Relaxed structures: Y4Hf2As5P

A uniaxial stress strained Y4Hf2As5P along [010]. Positive strain is tensile. Indices refer to the conventional cell of the ordered crystal (Cm). On the hexagonal axes of the simpler crystal in which As and P aren't told apart, [010] is of the type <11-20>. The atoms and the rest of the lattice relaxed, so that the only stress is the imposed one.

Y4Hf2As5P (Cm), -2.4% uniaxial strain along [010], relaxed in r2SCAN (VASP):
{"group": "Cm", "cell": {"a": 20.891, "b": 3.879, "c": 6.918, "beta": 108.84}, "sites": [["As", "2a", 0.0757, 0.5, 0.2423], ["As", "2a", 0.2486, 0, 0.2481], ["As", "2a", 0.2502, 0.5, 0.7507], ["As", "2a", 0.4238, 0, 0.7573], ["As", "2a", 0.4261, 0.5, 0.26], ["Hf", "2a", 0.0019, 0, 0.9932], ["Hf", "2a", 0.0028, 0.5, 0.5109], ["P", "2a", 0.0754, 0, 0.7417], ["Y", "2a", 0.1611, 0.5, 0.9907], ["Y", "2a", 0.1625, 0, 0.4998], ["Y", "2a", 0.3353, 0.5, 0.4996], ["Y", "2a", 0.3365, 0, 0.0056]]}

Y4Hf2As5P (Cm), -2.4% uniaxial strain along [010], relaxed in PBEsol (VASP):
{"group": "Cm", "cell": {"a": 20.67, "b": 3.839, "c": 6.848, "beta": 108.76}, "sites": [["As", "2a", 0.074, 0, 0.7404], ["As", "2a", 0.0768, 0.5, 0.2433], ["As", "2a", 0.2498, 0, 0.2492], ["As", "2a", 0.2516, 0.5, 0.7521], ["As", "2a", 0.4239, 0, 0.7571], ["Hf", "2a", 0.4969, 0, 0.4882], ["Hf", "2a", 0.4981, 0.5, 0.0075], ["P", "2a", 0.424, 0.5, 0.2578], ["Y", "2a", 0.1634, 0.5, 0.994], ["Y", "2a", 0.1646, 0, 0.5007], ["Y", "2a", 0.3377, 0.5, 0.4999], ["Y", "2a", 0.3392, 0, 0.0098]]}

Y4Hf2As5P (Cm), -1.2% uniaxial strain along [010], relaxed in r2SCAN (VASP):
{"group": "Cm", "cell": {"a": 20.845, "b": 3.927, "c": 6.901, "beta": 109.1}, "sites": [["As", "2a", 0.0757, 0.5, 0.2424], ["As", "2a", 0.2487, 0, 0.2482], ["As", "2a", 0.2502, 0.5, 0.7507], ["As", "2a", 0.4239, 0, 0.7572], ["As", "2a", 0.4261, 0.5, 0.2598], ["Hf", "2a", 0.0019, 0, 0.9933], ["Hf", "2a", 0.0028, 0.5, 0.5107], ["P", "2a", 0.0753, 0, 0.7418], ["Y", "2a", 0.1611, 0.5, 0.9908], ["Y", "2a", 0.1625, 0, 0.4999], ["Y", "2a", 0.3353, 0.5, 0.4996], ["Y", "2a", 0.3365, 0, 0.0056]]}

Y4Hf2As5P (Cm), -1.2% uniaxial strain along [010], relaxed in PBEsol (VASP):
{"group": "Cm", "cell": {"a": 20.623, "b": 3.886, "c": 6.829, "beta": 109.06}, "sites": [["As", "2a", 0.0761, 0.5, 0.2429], ["As", "2a", 0.2484, 0, 0.248], ["As", "2a", 0.2502, 0.5, 0.7508], ["As", "2a", 0.4233, 0, 0.7567], ["As", "2a", 0.426, 0.5, 0.2595], ["Hf", "2a", 0.0019, 0, 0.9926], ["Hf", "2a", 0.003, 0.5, 0.5116], ["P", "2a", 0.0759, 0, 0.7423], ["Y", "2a", 0.1608, 0.5, 0.9902], ["Y", "2a", 0.1623, 0, 0.5001], ["Y", "2a", 0.3354, 0.5, 0.4993], ["Y", "2a", 0.3366, 0, 0.006]]}

Y4Hf2As5P (Cm), +1.2% uniaxial strain along [010], relaxed in r2SCAN (VASP):
{"group": "Cm", "cell": {"a": 20.698, "b": 4.022, "c": 6.867, "beta": 109.14}, "sites": [["As", "2a", 0.0757, 0.5, 0.9088], ["As", "2a", 0.2487, 0, 0.249], ["As", "2a", 0.2502, 0.5, 0.7495], ["As", "2a", 0.424, 0, 0.091], ["As", "2a", 0.4261, 0.5, 0.5929], ["Hf", "2a", 0.0018, 0, 0.0103], ["Hf", "2a", 0.0028, 0.5, 0.4951], ["P", "2a", 0.0752, 0, 0.4084], ["Y", "2a", 0.1612, 0.5, 0.3313], ["Y", "2a", 0.1625, 0, 0.8248], ["Y", "2a", 0.3354, 0.5, 0.1713], ["Y", "2a", 0.3365, 0, 0.6676]]}

Y4Hf2As5P (Cm), +1.2% uniaxial strain along [010], relaxed in PBEsol (VASP):
{"group": "Cm", "cell": {"a": 20.459, "b": 3.98, "c": 6.794, "beta": 109.09}, "sites": [["As", "2a", 0.0761, 0.5, 0.9091], ["As", "2a", 0.2485, 0, 0.2488], ["As", "2a", 0.2502, 0.5, 0.7496], ["As", "2a", 0.4234, 0, 0.0902], ["As", "2a", 0.4259, 0.5, 0.5928], ["Hf", "2a", 0.0019, 0, 0.0109], ["Hf", "2a", 0.003, 0.5, 0.4947], ["P", "2a", 0.0758, 0, 0.4092], ["Y", "2a", 0.1609, 0.5, 0.3314], ["Y", "2a", 0.1623, 0, 0.8243], ["Y", "2a", 0.3355, 0.5, 0.1716], ["Y", "2a", 0.3367, 0, 0.6673]]}

Y4Hf2As5P (Cm), +2.4% uniaxial strain along [010], relaxed in r2SCAN (VASP):
{"group": "Cm", "cell": {"a": 20.604, "b": 4.07, "c": 6.851, "beta": 108.97}, "sites": [["As", "2a", 0.0757, 0.5, 0.9086], ["As", "2a", 0.2487, 0, 0.2489], ["As", "2a", 0.2501, 0.5, 0.7495], ["As", "2a", 0.4241, 0, 0.0912], ["As", "2a", 0.4261, 0.5, 0.5932], ["Hf", "2a", 0.0018, 0, 0.0102], ["Hf", "2a", 0.0027, 0.5, 0.4953], ["P", "2a", 0.0751, 0, 0.4082], ["Y", "2a", 0.1612, 0.5, 0.3312], ["Y", "2a", 0.1625, 0, 0.8247], ["Y", "2a", 0.3354, 0.5, 0.1714], ["Y", "2a", 0.3365, 0, 0.6676]]}

Y4Hf2As5P (Cm), +2.4% uniaxial strain along [010], relaxed in PBEsol (VASP):
{"group": "Cm", "cell": {"a": 20.351, "b": 4.027, "c": 6.777, "beta": 108.87}, "sites": [["As", "2a", 0.0761, 0.5, 0.909], ["As", "2a", 0.2485, 0, 0.2487], ["As", "2a", 0.2502, 0.5, 0.7496], ["As", "2a", 0.4234, 0, 0.0904], ["As", "2a", 0.4259, 0.5, 0.593], ["Hf", "2a", 0.0019, 0, 0.0108], ["Hf", "2a", 0.003, 0.5, 0.4949], ["P", "2a", 0.0757, 0, 0.409], ["Y", "2a", 0.1609, 0.5, 0.3314], ["Y", "2a", 0.1623, 0, 0.8243], ["Y", "2a", 0.3355, 0.5, 0.1716], ["Y", "2a", 0.3367, 0, 0.6673]]}

Y4Hf2As5P (Cm), +2.4% uniaxial strain along [010], other dimensions held, relaxed in r2SCAN (VASP):
{"group": "Cm", "cell": {"a": 20.796, "b": 4.07, "c": 6.883, "beta": 109.32}, "sites": [["As", "2a", 0.0756, 0.5, 0.9087], ["As", "2a", 0.2487, 0, 0.249], ["As", "2a", 0.2501, 0.5, 0.7495], ["As", "2a", 0.4242, 0, 0.0911], ["As", "2a", 0.4262, 0.5, 0.593], ["Hf", "2a", 0.0018, 0, 0.0102], ["Hf", "2a", 0.0028, 0.5, 0.4951], ["P", "2a", 0.075, 0, 0.4083], ["Y", "2a", 0.1612, 0.5, 0.3312], ["Y", "2a", 0.1625, 0, 0.8248], ["Y", "2a", 0.3354, 0.5, 0.1714], ["Y", "2a", 0.3365, 0, 0.6676]]}

Y4Hf2As5P (Cm), +2.4% uniaxial strain along [010], other dimensions held, relaxed in PBEsol (VASP):
{"group": "Cm", "cell": {"a": 20.57, "b": 4.027, "c": 6.811, "beta": 109.31}, "sites": [["As", "2a", 0.0759, 0.5, 0.9091], ["As", "2a", 0.2485, 0, 0.2487], ["As", "2a", 0.2502, 0.5, 0.7496], ["As", "2a", 0.4236, 0, 0.0902], ["As", "2a", 0.4261, 0.5, 0.5929], ["Hf", "2a", 0.0019, 0, 0.0108], ["Hf", "2a", 0.003, 0.5, 0.4948], ["P", "2a", 0.0756, 0, 0.4091], ["Y", "2a", 0.1609, 0.5, 0.3314], ["Y", "2a", 0.1623, 0, 0.8244], ["Y", "2a", 0.3355, 0.5, 0.1716], ["Y", "2a", 0.3366, 0, 0.6673]]}
